Monoclinic AlB4N3As2 from first principles

This crystal was derived from AlB4N3P2 (Cm; itself made from BN by substitution) by replacing P by As.

VASP relaxed the cell in PBEsol, with PBE PAW potentials (B, N, Al, As), a 520 eV cutoff, Gaussian smearing of 0.1 eV.

Computing times, on virtual CPUs of a shared server
Method | k-points | One run
PBEsol (VASP) | 13×13×13 | 3.2 min on 6 CPUs
One run is the wall time to compute the 10-atom cell from scratch, at fixed geometry with those k-points, plus any analysis of its bands, orbitals and charges, which differs between methods.

The cell's proportions changed by 27% as it relaxed. A machine-learned potential finds that this structure, once disturbed, distorts and gains at least 254 meV per atom. The density of states is a broadened average over interpolated bands, and can be 20% or more from the value at the Fermi level itself.

Monoclinic, Cm (No. 8), with a = 11.502 Å, b = 2.639 Å, c = 8.562 Å, β = 128.9°
B 2a (0.9968, 0, 0.973), 2a (0.3177, 0, 0.634), 2a (0.5914, 0, 0.815), 2a (0.6801, 0, 0.306)
N 2a (0.4730, 0, 0.853), 2a (0.7750, 0, 0.526), 2a (0.1287, 0, 0.194)
Al 2a (0.3735, 0, 0.308)
As 2a (0.8224, 0, 0.019), 2a (0.0914, 0, 0.622)

Property | PBEsol
Formation energy (eV/atom) | −0.368
Volume per atom (Å³) | 10.12
Density of states at E_F (states/eV per atom) | 0.21

It has no band gap in PBEsol. The tight-binding model GFN1-xTB has no result, as it relaxes the crystal to another structure. The machine-learned potential MACE-MPA-0 has no result, as it relaxes the parent to another structure.